Relaxed structures from a DFT study of Pb on In's site in InP (F-43m)

They can include metastable forms and reference structures, such as a clean host or a free molecule. Learned potentials proposed many of the starting structures, and made any amorphous part.

A periodic cell (In26P27Pb, charge +1), relaxed in r2SCAN+rVV10:
54
Lattice="-8.8286 0 8.8286 0 8.8286 8.8286 -8.8286 8.8286 0" pbc="T T T"
In -2.975 2.974 0.028
In -5.87 5.875 0.032
In -5.879 2.938 2.947
In -2.942 5.876 2.947
In -2.952 0.019 2.96
In -0.022 2.971 2.972
In -8.785 5.868 2.958
In -5.861 8.793 2.968
P -4.412 4.404 4.415
P -7.354 7.355 4.432
P -10.294 10.294 4.423
In -5.872 0.022 5.869
In -2.946 2.94 5.884
In -8.809 2.97 5.857
In -11.767 5.898 5.888
In -5.88 5.874 5.885
In -0.033 5.874 5.873
In -8.829 8.83 5.897
In -2.973 8.793 5.861
In -5.896 11.771 5.893
P -7.363 4.417 7.358
P -10.299 7.356 7.36
P -4.426 7.352 7.363
P -13.237 10.293 7.36
P -7.357 10.296 7.359
P -10.301 13.229 7.36
Pb -8.83 0.036 8.826
In -5.862 2.97 8.8
In -8.83 5.895 8.828
In -2.955 5.874 8.805
In -11.762 8.833 8.829
In -5.896 8.831 8.83
In -8.827 11.766 8.826
P -10.295 4.417 10.298
P -13.226 7.354 10.302
P -7.362 7.358 10.297
P -10.297 10.298 10.298
P -4.417 10.289 10.3
P -13.239 13.248 10.309
P -7.351 13.224 10.299
P -10.311 16.154 10.326
P -16.135 10.34 10.352
In -5.891 5.901 11.764
In -8.829 8.832 11.761
In -11.765 11.77 11.761
P -10.299 7.357 13.232
P -13.244 10.314 13.242
P -7.361 10.295 13.237
P -10.309 13.251 13.232
P -13.242 16.182 13.243
P -16.175 13.254 13.25
P -10.356 10.342 16.136
P -13.25 13.252 16.175
P -16.164 16.156 16.166

A periodic cell (In26P27Pb, charge -1), relaxed in r2SCAN+rVV10:
54
Lattice="-8.8286 0 8.8286 0 8.8286 8.8286 -8.8286 8.8286 0" pbc="T T T"
In -2.992 2.983 0.088
In -8.808 11.758 2.948
In -5.865 2.959 2.968
In -11.757 8.776 3.007
P -4.388 4.419 4.442
P -7.356 7.351 4.403
P -10.285 10.29 4.443
In -8.745 2.98 5.842
In -5.865 5.919 5.885
In -14.647 8.775 5.901
In -8.81 8.811 5.903
In -2.972 8.832 5.86
In -11.74 11.781 5.916
P -7.315 4.427 7.364
P -10.284 7.324 7.37
P -4.382 7.347 7.384
P -13.209 10.289 7.373
P -7.333 10.274 7.382
P -10.267 13.243 7.39
In -8.81 5.874 8.848
In -11.751 8.81 8.847
In -14.705 11.757 8.848
In -5.931 14.749 8.822
In -5.859 8.82 8.861
In -8.802 11.759 8.855
In -11.761 14.695 8.885
P -16.27 10.3 10.213
P -10.296 4.43 10.343
P -7.327 7.329 10.331
P -13.253 7.352 10.301
P -10.272 10.273 10.325
P -13.225 13.199 10.326
P -7.339 13.243 10.317
P -10.321 16.201 10.314
P -4.397 10.269 10.37
In -14.812 8.836 11.673
In -8.833 14.75 11.723
In -11.773 5.921 11.795
In -8.796 8.82 11.801
In -11.758 11.736 11.824
In -14.687 14.68 11.798
P -13.331 10.229 13.154
P -10.243 13.268 13.178
P -10.273 7.349 13.278
P -7.289 10.268 13.266
P -16.162 13.201 13.26
P -13.196 16.109 13.288
In -14.664 11.737 14.724
In -17.599 14.698 14.727
In -11.731 14.609 14.751
P -10.999 11.074 15.492
P -13.305 13.269 16.236
P -16.168 16.203 16.167
Pb -9.2 9.067 17.284

A periodic cell (In26P27Pb, atomic moments summing to 0.6 μB), relaxed in r2SCAN+rVV10:
54
Lattice="-8.8286 0 8.8286 0 8.8286 8.8286 -8.8286 8.8286 0" pbc="T T T"
In -2.963 2.969 0.007
In -5.9 2.971 2.929
In -2.991 0.023 2.974
In -0.022 2.973 2.951
P -4.42 4.426 4.407
P -7.37 7.366 4.404
P -10.311 10.31 4.412
In -5.855 0.022 5.839
In -8.82 2.968 5.867
In -2.945 2.966 5.882
In -5.892 5.906 5.872
In -8.838 8.842 5.878
P -7.358 4.431 7.347
P -10.307 7.363 7.35
P -13.244 10.311 7.346
P -4.422 7.362 7.355
P -7.365 10.306 7.352
P -10.303 13.261 7.354
In -5.877 2.973 8.807
In -8.835 5.9 8.821
In -2.977 5.875 8.828
In -11.778 8.841 8.818
In -5.892 8.842 8.823
In -8.836 11.785 8.82
Pb -8.827 17.615 8.834
P -10.31 4.432 10.297
P -13.253 7.365 10.286
P -7.362 7.363 10.294
P -10.305 10.306 10.291
P -4.428 10.313 10.299
P -13.255 13.237 10.302
P -7.37 13.265 10.287
P -16.13 10.393 10.355
P -10.425 16.117 10.402
In -11.784 5.907 11.765
In -5.896 5.891 11.762
In -14.714 8.837 11.771
In -8.833 8.842 11.763
In -11.78 11.775 11.766
In -8.846 14.708 11.786
P -10.302 7.363 13.236
P -13.246 10.298 13.24
P -7.358 10.312 13.229
P -16.186 13.238 13.232
P -10.312 13.236 13.244
P -13.25 16.171 13.236
In -8.83 5.878 14.683
In -11.783 8.831 14.703
In -14.72 11.776 14.705
In -11.776 14.721 14.709
P -10.359 10.377 16.128
P -16.085 16.121 16.065
P -13.242 13.237 16.172
In -14.7 14.708 17.639

A periodic cell (In26P27Pb, charge -1), relaxed in r2SCAN+rVV10:
54
Lattice="-8.8286 0 8.8286 0 8.8286 8.8286 -8.8286 8.8286 0" pbc="T T T"
Pb -8.336 8.336 0.467
P -7.4 7.433 4.345
P -4.443 4.486 4.364
P -10.343 10.358 4.379
In -2.961 3.028 5.848
In -5.925 5.975 5.816
In -8.862 8.891 5.845
In -8.806 2.838 6.001
P -7.351 4.477 7.32
P -10.307 7.394 7.331
P -4.434 7.379 7.334
P -7.373 10.33 7.337
P -13.254 10.362 7.303
P -10.316 13.315 7.324
In -11.632 2.832 8.83
In -5.858 3.043 8.791
In -8.832 5.926 8.806
In -3.012 5.893 8.826
In -11.788 8.891 8.781
In -5.895 8.858 8.809
In -8.849 11.83 8.788
P -13.29 7.432 10.239
P -7.406 13.36 10.228
P -10.316 4.474 10.287
P -7.344 7.367 10.291
P -10.297 10.332 10.268
P -4.46 10.358 10.284
P -13.223 13.229 10.318
P -16.075 10.549 10.387
P -10.563 16.119 10.439
In -11.818 5.974 11.713
In -8.822 8.858 11.742
In -5.94 11.89 11.696
In -8.848 3.037 11.778
In -5.88 5.885 11.762
In -3.055 8.884 11.797
In -14.672 8.964 11.792
In -11.749 11.782 11.799
In -8.939 14.721 11.802
P -10.296 7.377 13.205
P -7.349 10.357 13.179
P -16.151 13.225 13.245
P -13.234 16.163 13.236
P -13.131 10.282 13.333
P -10.257 13.165 13.332
In -8.808 5.892 14.632
In -5.834 8.892 14.59
In -14.668 11.777 14.716
In -11.758 14.7 14.707
In -11.623 8.851 14.839
P -16.013 16.113 15.903
P -13.129 13.157 16.204
P -10.039 10.086 16.423
In -14.652 14.714 17.526

A periodic cell (In26P27Pb, charge -1), relaxed in r2SCAN+rVV10:
54
Lattice="-8.8286 0 8.8286 0 8.8286 8.8286 -8.8286 8.8286 0" pbc="T T T"
In -0.021 2.934 2.917
P -4.439 4.436 4.38
P -7.402 7.361 4.368
P -10.339 10.312 4.403
In -5.824 0.045 5.779
In -5.924 5.91 5.845
In -2.946 2.997 5.87
In -8.859 8.836 5.86
In -2.888 8.803 5.935
In -5.875 11.739 5.869
P -7.364 4.412 7.333
P -10.314 7.342 7.337
P -13.241 10.325 7.321
P -7.379 10.288 7.348
P -10.309 13.293 7.346
P -4.444 7.336 7.351
In -5.894 2.954 8.812
In -8.84 5.874 8.812
In -11.786 8.837 8.791
In -5.904 8.822 8.826
In -2.868 11.66 8.818
In -8.849 11.793 8.801
In -3.027 5.849 8.856
Pb -8.625 17.24 8.992
P -13.281 7.36 10.242
P -7.402 13.319 10.243
P -10.321 4.406 10.283
P -7.361 7.326 10.295
P -10.304 10.295 10.275
P -4.457 10.315 10.297
P -16.146 10.39 10.323
P -13.271 13.18 10.315
P -10.595 16.055 10.497
In -11.805 5.909 11.721
In -8.827 8.824 11.749
In -5.938 11.844 11.709
In -3.051 8.847 11.824
In -14.725 8.863 11.752
In -11.78 11.742 11.784
In -14.722 14.683 11.777
In -8.934 14.687 11.799
P -10.303 7.336 13.205
P -7.356 10.321 13.193
P -16.186 13.165 13.208
P -13.248 16.136 13.242
P -13.208 10.235 13.272
P -10.293 13.145 13.302
In -8.806 5.846 14.622
In -11.78 14.671 14.703
In -8.833 11.678 14.776
P -15.95 16.024 15.855
P -13.169 13.126 16.183
P -10.181 10.139 16.286
In -14.665 14.673 17.54

A periodic cell (In63P64Pb, charge +1), relaxed in r2SCAN+rVV10:
128
Lattice="-11.7714 0 11.7714 0 11.7714 11.7714 -11.7714 11.7714 0" pbc="T T T"
In -2.971 2.971 0.027
In -5.886 5.888 0.008
In -8.805 8.807 0.03
In -5.89 2.947 2.946
In -8.823 5.879 2.95
In -2.948 5.888 2.948
In -2.965 0.027 2.967
In -0.026 2.971 2.97
In -11.739 8.806 2.966
In -5.88 8.822 2.95
In -8.803 11.744 2.968
P -4.413 4.41 4.415
P -7.354 7.352 4.417
P -10.298 10.3 4.427
P -13.238 13.24 4.425
In -5.885 0.008 5.886
In -8.825 2.946 5.881
In -2.945 2.946 5.892
In -11.764 5.887 5.885
In -5.885 5.88 5.888
In -0.008 5.888 5.887
In -14.712 8.829 5.889
In -8.821 8.821 5.892
In -2.949 8.823 5.882
In -11.769 11.771 5.901
In -5.886 11.766 5.886
In -8.827 14.715 5.891
P -7.357 4.41 7.358
P -10.299 7.357 7.36
P -4.414 7.353 7.358
P -13.243 10.297 7.361
P -7.358 10.299 7.359
P -16.183 13.242 7.36
P -10.295 13.245 7.361
P -13.24 16.183 7.361
In -8.806 0.028 8.805
In -5.88 2.946 8.826
In -11.747 2.969 8.803
In -14.715 5.892 8.827
In -8.824 5.888 8.825
In -2.946 5.879 8.825
In -17.654 8.83 8.83
In -11.769 8.829 8.831
In -5.89 8.823 8.823
In -0.03 8.807 8.806
In -2.97 11.745 8.804
In -14.711 11.772 8.832
In -8.829 11.769 8.831
In -11.771 14.712 8.832
In -5.891 14.716 8.829
In -8.83 17.656 8.831
P -10.303 4.424 10.301
P -13.245 7.359 10.298
P -7.358 7.358 10.299
P -16.183 10.297 10.299
P -10.3 10.3 10.301
P -4.425 10.301 10.302
P -19.12 13.241 10.303
P -13.242 13.242 10.302
P -7.359 13.244 10.298
P -16.183 16.183 10.303
P -10.296 16.183 10.3
P -13.241 19.118 10.303
In -8.804 2.97 11.745
In -2.965 8.807 11.745
Pb -11.77 0.006 11.771
In -11.772 5.9 11.772
In -5.886 5.886 11.766
In -14.713 8.83 11.774
In -8.83 8.829 11.77
In -17.643 11.772 11.772
In -11.772 11.771 11.772
In -5.899 11.771 11.772
In -14.712 14.711 11.772
In -8.83 14.711 11.774
In -11.771 17.643 11.772
P -13.241 4.423 13.241
P -16.184 7.358 13.245
P -10.299 7.359 13.246
P -19.117 10.301 13.244
P -13.243 10.3 13.243
P -7.36 10.297 13.245
P -16.184 13.245 13.247
P -10.301 13.241 13.243
P -4.423 13.24 13.241
P -19.126 16.189 13.248
P -13.245 16.183 13.246
P -7.359 16.184 13.243
P -16.188 19.127 13.245
P -10.299 19.117 13.242
P -22.034 13.282 13.282
P -13.275 22.038 13.279
In -8.828 5.892 14.716
In -11.774 8.83 14.713
In -5.889 8.83 14.714
In -14.714 11.769 14.713
In -8.831 11.772 14.713
In -17.653 14.716 14.715
In -11.77 14.711 14.713
In -14.713 17.655 14.713
P -13.245 7.358 16.185
P -16.185 10.3 16.185
P -10.3 10.298 16.183
P -19.126 13.247 16.189
P -13.247 13.245 16.184
P -7.358 13.243 16.184
P -22.066 16.191 16.191
P -16.186 16.19 16.186
P -10.301 16.183 16.184
P -19.128 19.131 16.188
P -13.243 19.128 16.187
P -16.187 22.069 16.189
In -11.774 11.772 17.644
In -8.831 8.831 17.654
In -14.716 14.716 17.652
In -17.657 17.66 17.657
P -13.244 10.302 19.119
P -16.19 13.248 19.126
P -10.304 13.241 19.119
P -19.129 16.19 19.13
P -13.247 16.191 19.124
P -22.07 19.127 19.128
P -16.187 19.131 19.127
P -19.126 22.069 19.127
P -13.282 13.282 22.036
P -22.036 22.036 22.036
P -16.19 16.191 22.066
P -19.126 19.127 22.071

A periodic cell (In63P64Pb, atomic moments summing to 0.6 μB), relaxed in r2SCAN+rVV10:
128
Lattice="-11.7714 0 11.7714 0 11.7714 11.7714 -11.7714 11.7714 0" pbc="T T T"
In -2.962 2.963 0.008
In -5.882 5.881 0.002
In -5.89 2.948 2.945
In -8.831 5.891 2.941
In -2.946 5.893 2.945
In -2.976 0.007 2.975
In -0.008 2.966 2.964
In -11.773 8.801 2.973
In -8.807 11.768 2.964
P -4.417 4.42 4.416
P -7.36 7.363 4.411
P -10.304 10.302 4.414
P -13.246 13.245 4.418
In -5.887 0.002 5.886
In -8.826 2.948 5.882
In -2.946 2.948 5.888
In -11.77 5.881 5.89
In -5.887 5.895 5.884
In -0.002 5.882 5.883
In -14.716 8.824 5.891
In -8.832 8.832 5.886
In -11.775 11.772 5.888
In -5.885 11.768 5.887
In -8.829 14.71 5.888
P -7.356 4.42 7.355
P -10.301 7.358 7.355
P -4.414 7.362 7.358
P -13.244 10.299 7.358
P -7.359 10.3 7.357
P -16.187 13.245 7.356
P -10.303 13.242 7.359
P -13.246 16.188 7.358
In -8.797 0.007 8.796
In -5.884 2.948 8.825
In -11.764 2.963 8.81
In -14.713 5.882 8.83
In -8.826 5.893 8.825
In -2.942 5.89 8.83
In -17.652 8.824 8.827
In -11.772 8.828 8.828
In -5.889 8.831 8.829
In -0.001 8.801 8.799
In -14.716 11.773 8.827
In -8.83 11.771 8.829
In -2.961 11.765 8.811
In -11.774 14.716 8.828
In -5.886 14.709 8.83
In -8.828 17.65 8.828
P -10.297 4.421 10.297
P -13.243 7.356 10.3
P -7.356 7.357 10.301
P -16.185 10.299 10.299
P -10.301 10.298 10.301
P -4.418 10.299 10.303
P -19.125 13.245 10.297
P -13.243 13.242 10.3
P -7.36 13.241 10.302
P -16.185 16.188 10.298
P -10.303 16.184 10.302
P -13.243 19.133 10.302
In -8.808 2.966 11.764
In -11.771 5.887 11.771
In -5.889 5.882 11.771
In -20.571 8.801 11.77
In -14.715 8.828 11.771
In -8.829 8.827 11.772
In -2.975 8.801 11.772
In -17.655 11.772 11.768
In -11.772 11.771 11.772
In -5.889 11.772 11.774
In -14.715 14.715 11.769
In -8.829 14.716 11.773
In -11.773 17.658 11.771
Pb -11.768 23.52 11.777
P -13.246 4.421 13.246
P -16.188 7.359 13.242
P -10.3 7.355 13.244
P -19.129 10.302 13.239
P -13.243 10.298 13.243
P -7.359 10.299 13.245
P -16.184 13.242 13.241
P -10.3 13.242 13.243
P -4.42 13.246 13.246
P -19.118 16.192 13.247
P -13.242 16.184 13.241
P -7.359 16.189 13.245
P -10.303 19.133 13.241
P -21.991 13.326 13.324
P -16.201 19.11 13.251
P -13.344 21.979 13.342
In -8.829 5.883 14.714
In -17.658 8.832 14.712
In -11.771 8.827 14.715
In -5.891 8.824 14.716
In -14.714 11.771 14.713
In -8.828 11.773 14.716
In -17.656 14.71 14.715
In -11.771 14.716 14.714
In -14.715 17.65 14.716
P -13.243 7.358 16.188
P -16.186 10.3 16.184
P -10.299 10.298 16.185
P -19.117 13.243 16.198
P -13.241 13.241 16.184
P -7.357 13.245 16.186
P -22.068 16.192 16.197
P -16.184 16.178 16.186
P -10.299 16.189 16.184
P -19.127 19.12 16.187
P -13.251 19.11 16.202
P -16.201 22.062 16.202
In -14.714 8.831 17.655
In -8.827 8.824 17.653
In -11.769 11.772 17.655
In -14.713 14.709 17.658
In -17.657 17.648 17.658
P -13.241 10.3 19.126
P -16.194 13.241 19.121
P -10.298 13.246 19.124
P -19.129 16.178 19.131
P -13.245 16.19 19.12
P -22.065 19.111 19.114
P -16.186 19.12 19.129
P -19.113 22.062 19.114
P -13.318 13.319 21.997
P -21.973 21.98 21.972
P -16.195 16.19 22.069
P -19.113 19.11 22.064

A periodic cell (In26P27Pb, charge +1), relaxed in HSE06:
54
Lattice="-8.8286 0 8.8286 0 8.8286 8.8286 -8.8286 8.8286 0" pbc="T T T"
In -2.975 2.974 0.028
In -5.87 5.875 0.032
In -5.879 2.938 2.947
In -2.942 5.876 2.947
In -2.952 0.019 2.96
In -0.022 2.971 2.972
In -8.785 5.868 2.958
In -5.861 8.793 2.968
P -4.412 4.404 4.415
P -7.354 7.355 4.432
P -10.294 10.294 4.423
In -5.872 0.022 5.869
In -2.946 2.94 5.884
In -8.809 2.97 5.857
In -11.767 5.898 5.888
In -5.88 5.874 5.885
In -0.033 5.874 5.873
In -8.829 8.83 5.897
In -2.973 8.793 5.861
In -5.896 11.771 5.893
P -7.363 4.417 7.358
P -10.299 7.356 7.36
P -4.426 7.352 7.363
P -13.237 10.293 7.36
P -7.357 10.296 7.359
P -10.301 13.229 7.36
Pb -8.83 0.036 8.826
In -5.862 2.97 8.8
In -8.83 5.895 8.828
In -2.955 5.874 8.805
In -11.762 8.833 8.829
In -5.896 8.831 8.83
In -8.827 11.766 8.826
P -10.295 4.417 10.298
P -13.226 7.354 10.302
P -7.362 7.358 10.297
P -10.297 10.298 10.298
P -4.417 10.289 10.3
P -13.239 13.248 10.309
P -7.351 13.224 10.299
P -10.311 16.154 10.326
P -16.135 10.34 10.352
In -5.891 5.901 11.764
In -8.829 8.832 11.761
In -11.765 11.77 11.761
P -10.299 7.357 13.232
P -13.244 10.314 13.242
P -7.361 10.295 13.237
P -10.309 13.251 13.232
P -13.242 16.182 13.243
P -16.175 13.254 13.25
P -10.356 10.342 16.136
P -13.25 13.252 16.175
P -16.164 16.156 16.166

A periodic cell (In26P27Pb, charge -1), relaxed in HSE06:
54
Lattice="-8.8286 0 8.8286 0 8.8286 8.8286 -8.8286 8.8286 0" pbc="T T T"
P -4.44 4.436 4.382
P -7.398 7.363 4.37
P -10.336 10.31 4.399
In -5.926 5.908 5.85
In -2.95 2.987 5.868
In -8.86 8.834 5.859
In -2.886 8.811 5.936
In -5.869 11.738 5.868
P -7.368 4.406 7.332
P -10.316 7.339 7.336
P -4.438 7.338 7.345
P -13.247 10.32 7.32
P -7.378 10.29 7.343
P -10.313 13.284 7.342
In -5.894 2.953 8.812
In -8.84 5.873 8.811
In -11.789 8.837 8.792
In -5.902 8.821 8.818
In -2.874 11.666 8.811
In -8.85 11.789 8.8
In -3.019 5.852 8.85
Pb -8.633 17.278 8.988
P -13.276 7.36 10.249
P -7.399 13.305 10.248
P -10.319 4.401 10.279
P -7.36 7.33 10.294
P -10.307 10.294 10.277
P -4.453 10.309 10.292
P -16.139 10.399 10.331
P -13.264 13.183 10.307
P -10.576 16.056 10.483
In -8.843 2.939 11.749
In -11.799 5.904 11.722
In -14.725 8.862 11.749
In -5.933 11.831 11.714
In -8.833 8.822 11.751
In -3.041 8.841 11.815
In -11.782 11.741 11.786
In -14.72 14.679 11.773
In -8.924 14.689 11.794
P -10.308 7.336 13.211
P -7.358 10.315 13.197
P -16.185 13.171 13.216
P -13.249 16.136 13.239
P -13.209 10.229 13.269
P -10.287 13.15 13.292
In -8.808 5.849 14.632
In -5.834 8.859 14.615
In -11.78 14.667 14.7
In -8.839 11.677 14.771
P -15.968 16.03 15.882
P -13.18 13.138 16.188
P -10.188 10.153 16.284
In -14.673 14.678 17.552

A periodic cell (In26P27Pb, net moment 1 μB), relaxed in HSE06:
54
Lattice="-8.8286 0 8.8286 0 8.8286 8.8286 -8.8286 8.8286 0" pbc="T T T"
In -2.957 2.961 0.01
In -5.892 2.958 2.937
In -5.885 8.828 2.945
In -2.98 0.011 2.98
In -0.015 2.961 2.953
P -4.412 4.416 4.415
P -7.362 7.354 4.412
P -10.305 10.302 4.418
In -5.847 0.011 5.848
In -8.818 2.959 5.875
In -2.935 2.959 5.892
In -11.768 5.885 5.888
In -5.882 5.896 5.883
In -8.83 8.834 5.885
In -2.95 8.828 5.88
P -7.354 4.42 7.354
P -10.299 7.356 7.357
P -4.413 7.356 7.363
P -13.237 10.303 7.351
P -7.359 10.3 7.359
P -10.295 13.257 7.362
In -5.872 2.962 8.813
In -8.829 5.891 8.828
In -2.972 5.868 8.836
In -11.773 8.834 8.826
In -5.885 8.835 8.831
In -8.829 11.782 8.829
Pb -8.831 17.597 8.827
P -10.304 4.42 10.303
P -13.246 7.355 10.295
P -7.357 7.357 10.3
P -10.299 10.3 10.299
P -4.416 10.303 10.306
P -16.134 10.375 10.349
P -13.253 13.228 10.309
P -7.359 13.258 10.297
P -10.417 16.107 10.407
In -11.774 5.898 11.773
In -5.89 5.886 11.768
In -8.827 8.836 11.772
In -11.775 11.77 11.774
In -8.84 14.701 11.791
P -10.295 7.358 13.245
P -13.245 10.29 13.241
P -7.351 10.303 13.241
P -16.18 13.229 13.232
P -13.242 16.163 13.243
P -10.305 13.23 13.251
In -8.821 5.87 14.686
In -14.714 11.77 14.71
P -10.355 10.369 16.133
P -16.078 16.109 16.069
P -13.236 13.23 16.179
In -14.694 14.702 17.644

A periodic cell (In26P27Pb, charge +1), relaxed in DD-RSH-CAM:
54
Lattice="-8.8286 0 8.8286 0 8.8286 8.8286 -8.8286 8.8286 0" pbc="T T T"
In -2.975 2.974 0.028
In -5.87 5.875 0.032
In -5.879 2.938 2.947
In -2.942 5.876 2.947
In -2.952 0.019 2.96
In -0.022 2.971 2.972
In -8.785 5.868 2.958
In -5.861 8.793 2.968
P -4.412 4.404 4.415
P -7.354 7.355 4.432
P -10.294 10.294 4.423
In -5.872 0.022 5.869
In -2.946 2.94 5.884
In -8.809 2.97 5.857
In -11.767 5.898 5.888
In -5.88 5.874 5.885
In -0.033 5.874 5.873
In -8.829 8.83 5.897
In -2.973 8.793 5.861
In -5.896 11.771 5.893
P -7.363 4.417 7.358
P -10.299 7.356 7.36
P -4.426 7.352 7.363
P -13.237 10.293 7.36
P -7.357 10.296 7.359
P -10.301 13.229 7.36
Pb -8.83 0.036 8.826
In -5.862 2.97 8.8
In -8.83 5.895 8.828
In -2.955 5.874 8.805
In -11.762 8.833 8.829
In -5.896 8.831 8.83
In -8.827 11.766 8.826
P -10.295 4.417 10.298
P -13.226 7.354 10.302
P -7.362 7.358 10.297
P -10.297 10.298 10.298
P -4.417 10.289 10.3
P -13.239 13.248 10.309
P -7.351 13.224 10.299
P -10.311 16.154 10.326
P -16.135 10.34 10.352
In -5.891 5.901 11.764
In -8.829 8.832 11.761
In -11.765 11.77 11.761
P -10.299 7.357 13.232
P -13.244 10.314 13.242
P -7.361 10.295 13.237
P -10.309 13.251 13.232
P -13.242 16.182 13.243
P -16.175 13.254 13.25
P -10.356 10.342 16.136
P -13.25 13.252 16.175
P -16.164 16.156 16.166

A periodic cell (In26P27Pb, charge -1), relaxed in DD-RSH-CAM:
54
Lattice="-8.8286 0 8.8286 0 8.8286 8.8286 -8.8286 8.8286 0" pbc="T T T"
P -4.44 4.435 4.382
P -7.399 7.364 4.367
P -10.336 10.311 4.4
In -5.926 5.909 5.848
In -2.948 2.988 5.869
In -8.86 8.834 5.86
In -2.88 8.814 5.941
In -5.868 11.738 5.868
P -7.369 4.407 7.329
P -10.317 7.339 7.336
P -4.438 7.34 7.342
P -13.246 10.321 7.321
P -7.377 10.291 7.343
P -10.312 13.287 7.344
In -5.896 2.953 8.81
In -8.84 5.873 8.811
In -3.021 5.853 8.849
In -11.788 8.836 8.793
In -5.902 8.82 8.819
In -2.868 11.66 8.809
In -8.85 11.789 8.801
Pb -8.62 17.256 8.999
P -13.279 7.361 10.249
P -7.401 13.31 10.246
P -10.321 4.402 10.278
P -7.359 7.329 10.295
P -10.308 10.294 10.277
P -4.454 10.314 10.29
P -16.148 10.395 10.322
P -13.265 13.182 10.307
P -10.578 16.063 10.48
In -8.846 2.938 11.747
In -11.802 5.905 11.722
In -14.728 8.864 11.746
In -5.935 11.835 11.712
In -8.833 8.822 11.751
In -3.045 8.846 11.816
In -11.782 11.741 11.788
In -14.721 14.678 11.774
In -8.927 14.692 11.791
P -10.31 7.338 13.211
P -7.36 10.319 13.195
P -16.187 13.169 13.215
P -13.25 16.136 13.24
P -13.208 10.226 13.27
P -10.284 13.149 13.294
In -8.81 5.849 14.63
In -5.833 8.865 14.611
In -11.78 14.665 14.7
In -8.841 11.672 14.777
P -15.97 16.036 15.878
P -13.178 13.136 16.191
P -10.171 10.136 16.3
In -14.674 14.68 17.55

A periodic cell (In26P27Pb, net moment 1 μB), relaxed in DD-RSH-CAM:
54
Lattice="-8.8286 0 8.8286 0 8.8286 8.8286 -8.8286 8.8286 0" pbc="T T T"
In -2.954 2.957 0.015
In -5.891 2.961 2.938
In -5.885 8.828 2.943
In -2.978 0.012 2.976
In -0.015 2.958 2.951
In -8.836 5.873 2.962
P -4.413 4.42 4.416
P -7.364 7.36 4.412
P -10.304 10.301 4.419
In -5.852 0.012 5.85
In -8.813 2.955 5.877
In -2.937 2.957 5.889
In -11.77 5.882 5.886
In -5.887 5.898 5.881
In -8.831 8.835 5.888
In -2.947 8.825 5.882
P -7.355 4.423 7.356
P -10.302 7.356 7.355
P -4.416 7.357 7.362
P -13.237 10.303 7.353
P -7.357 10.301 7.358
P -10.296 13.254 7.362
In -5.876 2.958 8.814
In -14.694 5.873 8.82
In -8.829 5.895 8.828
In -2.969 5.87 8.833
In -11.77 8.836 8.826
In -5.889 8.835 8.83
In -8.829 11.778 8.827
Pb -8.824 17.602 8.833
P -10.302 4.424 10.301
P -13.245 7.36 10.292
P -7.355 7.357 10.302
P -10.299 10.302 10.3
P -4.422 10.303 10.306
P -16.139 10.368 10.345
P -13.25 13.229 10.303
P -7.362 13.254 10.294
P -10.406 16.115 10.398
In -11.776 5.898 11.77
In -5.89 5.882 11.768
In -8.827 8.835 11.769
In -11.776 11.768 11.774
P -10.296 7.358 13.241
P -13.243 10.287 13.243
P -7.351 10.303 13.236
P -16.184 13.229 13.235
P -13.243 16.167 13.242
P -10.301 13.227 13.25
In -8.825 5.871 14.689
In -14.714 11.769 14.71
P -10.345 10.36 16.142
P -16.087 16.116 16.081
P -13.236 13.228 16.182
